Relaxed structures: Ti3Zn3N

In Ti3Zn3N, one N atom in 4 was replaced by B, P or S. All runs used one cell of 28 atoms, in which the atoms and the lattice relaxed.

Ti3Zn3N (Fd-3m), relaxed in r2SCAN:
{"group": "Fd-3m", "origin": 2, "cell": {"a": 11.399}, "sites": [["N", "16d", 0, 0, 0.5], ["Ti", "48f", 0.0553, 0.375, 0.875], ["Zn", "16c", 0, 0, 0], ["Zn", "32e", 0.0409, 0.0409, 0.2091]]}

Ti3Zn3N (Fd-3m), relaxed in r2SCAN+D3(BJ):
{"group": "Fd-3m", "origin": 2, "cell": {"a": 11.325}, "sites": [["N", "16d", 0, 0, 0.5], ["Ti", "48f", 0.056, 0.375, 0.875], ["Zn", "16c", 0, 0, 0], ["Zn", "32e", 0.041, 0.041, 0.209]]}

Ti3Zn3N (Fd-3m), relaxed in HSE06:
{"group": "Fd-3m", "origin": 2, "cell": {"a": 11.433}, "sites": [["N", "16d", 0, 0, 0.5], ["Ti", "48f", 0.0526, 0.375, 0.875], ["Zn", "16c", 0, 0, 0], ["Zn", "32e", 0.0399, 0.0399, 0.21]]}

Ti3Zn3N (Fd-3m), relaxed in HISS:
{"group": "Fd-3m", "origin": 2, "cell": {"a": 11.388}, "sites": [["N", "16d", 0, 0, 0.5], ["Ti", "48f", 0.0525, 0.375, 0.875], ["Zn", "16c", 0, 0, 0], ["Zn", "32e", 0.0403, 0.0403, 0.2097]]}

B substituting for N in Ti3Zn3N (Fd-3m), 1 in 4, relaxed in r2SCAN:
{"group": "R-3m", "cell": {"a": 8.077, "c": 19.975}, "sites": [["B", "3b", 0, 0, 0.5], ["N", "9e", 0, 0.5, 0], ["Ti", "18h", 0.0833, 0.5417, 0.1006], ["Ti", "18h", 0.0928, 0.5464, 0.3527], ["Zn", "3a", 0, 0, 0], ["Zn", "6c", 0, 0, 0.2081], ["Zn", "9d", 0, 0.5, 0.5], ["Zn", "18h", 0.1079, 0.554, 0.7633]]}

B substituting for N in Ti3Zn3N (Fd-3m), 1 in 4, relaxed in PBEsol:
{"group": "R-3m", "cell": {"a": 8.026, "c": 19.843}, "sites": [["B", "3b", 0, 0, 0.5], ["N", "9e", 0, 0.5, 0], ["Ti", "18h", 0.0822, 0.5411, 0.1006], ["Ti", "18h", 0.0925, 0.5462, 0.3526], ["Zn", "3a", 0, 0, 0], ["Zn", "6c", 0, 0, 0.2085], ["Zn", "9d", 0, 0.5, 0.5], ["Zn", "18h", 0.1069, 0.5534, 0.7633]]}

B substituting for N in Ti3Zn3N (Fd-3m), 1 in 4, relaxed in r2SCAN+D3(BJ):
{"group": "R-3m", "cell": {"a": 8.023, "c": 19.841}, "sites": [["B", "3b", 0, 0, 0.5], ["N", "9e", 0, 0.5, 0], ["Ti", "18h", 0.0821, 0.5411, 0.101], ["Ti", "18h", 0.0914, 0.5457, 0.353], ["Zn", "3a", 0, 0, 0], ["Zn", "6c", 0, 0, 0.208], ["Zn", "9d", 0, 0.5, 0.5], ["Zn", "18h", 0.1081, 0.5541, 0.7634]]}

B substituting for N in Ti3Zn3N (Fd-3m), 1 in 4, relaxed in HSE06:
{"group": "R-3m", "cell": {"a": 8.108, "c": 20.023}, "sites": [["B", "3b", 0, 0, 0.5], ["N", "9e", 0, 0.5, 0], ["Ti", "18h", 0.0872, 0.5436, 0.0995], ["Ti", "18h", 0.0974, 0.5487, 0.3521], ["Zn", "3a", 0, 0, 0], ["Zn", "6c", 0, 0, 0.2089], ["Zn", "9d", 0, 0.5, 0.5], ["Zn", "18h", 0.1047, 0.5523, 0.7628]]}

B substituting for N in Ti3Zn3N (Fd-3m), 1 in 4, relaxed in HISS:
{"group": "R-3m", "cell": {"a": 8.077, "c": 19.937}, "sites": [["B", "3b", 0, 0, 0.5], ["N", "9e", 0, 0.5, 0], ["Ti", "18h", 0.088, 0.544, 0.0996], ["Ti", "18h", 0.0979, 0.549, 0.3524], ["Zn", "3a", 0, 0, 0], ["Zn", "6c", 0, 0, 0.2083], ["Zn", "9d", 0, 0.5, 0.5], ["Zn", "18h", 0.1055, 0.5527, 0.7629]]}

P substituting for N in Ti3Zn3N (Fd-3m), 1 in 4, relaxed in r2SCAN:
{"group": "R-3m", "cell": {"a": 8.125, "c": 20.298}, "sites": [["N", "9e", 0, 0.5, 0], ["P", "3b", 0, 0, 0.5], ["Ti", "18h", 0.0678, 0.5339, 0.0968], ["Ti", "18h", 0.092, 0.546, 0.3512], ["Zn", "3a", 0, 0, 0], ["Zn", "6c", 0, 0, 0.209], ["Zn", "9d", 0, 0.5, 0.5], ["Zn", "18h", 0.1082, 0.5541, 0.7634]]}

P substituting for N in Ti3Zn3N (Fd-3m), 1 in 4, relaxed in PBEsol:
{"group": "R-3m", "cell": {"a": 8.069, "c": 20.169}, "sites": [["N", "9e", 0, 0.5, 0], ["P", "3b", 0, 0, 0.5], ["Ti", "18h", 0.0665, 0.5332, 0.0971], ["Ti", "18h", 0.092, 0.546, 0.351], ["Zn", "3a", 0, 0, 0], ["Zn", "6c", 0, 0, 0.2096], ["Zn", "9d", 0, 0.5, 0.5], ["Zn", "18h", 0.1069, 0.5534, 0.7635]]}

P substituting for N in Ti3Zn3N (Fd-3m), 1 in 4, relaxed in r2SCAN+D3(BJ):
{"group": "R-3m", "cell": {"a": 8.069, "c": 20.151}, "sites": [["N", "9e", 0, 0.5, 0], ["P", "3b", 0, 0, 0.5], ["Ti", "18h", 0.0666, 0.5333, 0.0974], ["Ti", "18h", 0.0906, 0.5453, 0.3515], ["Zn", "3a", 0, 0, 0], ["Zn", "6c", 0, 0, 0.2089], ["Zn", "9d", 0, 0.5, 0.5], ["Zn", "18h", 0.1084, 0.5542, 0.7635]]}

P substituting for N in Ti3Zn3N (Fd-3m), 1 in 4, relaxed in HSE06:
{"group": "R-3m", "cell": {"a": 8.148, "c": 20.407}, "sites": [["N", "9e", 0, 0.5, 0], ["P", "3b", 0, 0, 0.5], ["Ti", "18h", 0.073, 0.5365, 0.095], ["Ti", "18h", 0.0965, 0.5483, 0.3509], ["Zn", "3a", 0, 0, 0], ["Zn", "6c", 0, 0, 0.2102], ["Zn", "9d", 0, 0.5, 0.5], ["Zn", "18h", 0.1048, 0.5524, 0.7629]]}

P substituting for N in Ti3Zn3N (Fd-3m), 1 in 4, relaxed in HISS:
{"group": "R-3m", "cell": {"a": 8.117, "c": 20.307}, "sites": [["N", "9e", 0, 0.5, 0], ["P", "3b", 0, 0, 0.5], ["Ti", "18h", 0.0736, 0.5368, 0.095], ["Ti", "18h", 0.0962, 0.5481, 0.3513], ["Zn", "3a", 0, 0, 0], ["Zn", "6c", 0, 0, 0.2097], ["Zn", "9d", 0, 0.5, 0.5], ["Zn", "18h", 0.1057, 0.5528, 0.7628]]}

S substituting for N in Ti3Zn3N (Fd-3m), 1 in 4, relaxed in r2SCAN:
{"group": "R-3m", "cell": {"a": 8.121, "c": 20.231}, "sites": [["N", "9e", 0, 0.5, 0], ["S", "3b", 0, 0, 0.5], ["Ti", "18h", 0.0704, 0.5352, 0.0966], ["Ti", "18h", 0.0924, 0.5462, 0.3512], ["Zn", "3a", 0, 0, 0], ["Zn", "6c", 0, 0, 0.2094], ["Zn", "9d", 0, 0.5, 0.5], ["Zn", "18h", 0.1091, 0.5545, 0.7633]]}

S substituting for N in Ti3Zn3N (Fd-3m), 1 in 4, relaxed in PBEsol:
{"group": "R-3m", "cell": {"a": 8.064, "c": 20.1}, "sites": [["N", "9e", 0, 0.5, 0], ["S", "3b", 0, 0, 0.5], ["Ti", "18h", 0.0696, 0.5348, 0.097], ["Ti", "18h", 0.0924, 0.5462, 0.3509], ["Zn", "3a", 0, 0, 0], ["Zn", "6c", 0, 0, 0.2099], ["Zn", "9d", 0, 0.5, 0.5], ["Zn", "18h", 0.108, 0.554, 0.7634]]}

S substituting for N in Ti3Zn3N (Fd-3m), 1 in 4, relaxed in r2SCAN+D3(BJ):
{"group": "R-3m", "cell": {"a": 8.065, "c": 20.086}, "sites": [["N", "9e", 0, 0.5, 0], ["S", "3b", 0, 0, 0.5], ["Ti", "18h", 0.0694, 0.5347, 0.0972], ["Ti", "18h", 0.0911, 0.5456, 0.3514], ["Zn", "3a", 0, 0, 0], ["Zn", "6c", 0, 0, 0.2093], ["Zn", "9d", 0, 0.5, 0.5], ["Zn", "18h", 0.1093, 0.5546, 0.7634]]}

S substituting for N in Ti3Zn3N (Fd-3m), 1 in 4, relaxed in HSE06:
{"group": "R-3m", "cell": {"a": 8.142, "c": 20.325}, "sites": [["N", "9e", 0, 0.5, 0], ["S", "3b", 0, 0, 0.5], ["Ti", "18h", 0.075, 0.5375, 0.095], ["Ti", "18h", 0.0963, 0.5481, 0.351], ["Zn", "3a", 0, 0, 0], ["Zn", "6c", 0, 0, 0.2104], ["Zn", "9d", 0, 0.5, 0.5], ["Zn", "18h", 0.1061, 0.5531, 0.7628]]}

S substituting for N in Ti3Zn3N (Fd-3m), 1 in 4, relaxed in HISS:
{"group": "R-3m", "cell": {"a": 8.11, "c": 20.243}, "sites": [["N", "9e", 0, 0.5, 0], ["S", "3b", 0, 0, 0.5], ["Ti", "18h", 0.0758, 0.5379, 0.0947], ["Ti", "18h", 0.0955, 0.5478, 0.3515], ["Zn", "3a", 0, 0, 0], ["Zn", "6c", 0, 0, 0.21], ["Zn", "9d", 0, 0.5, 0.5], ["Zn", "18h", 0.1072, 0.5536, 0.7627]]}
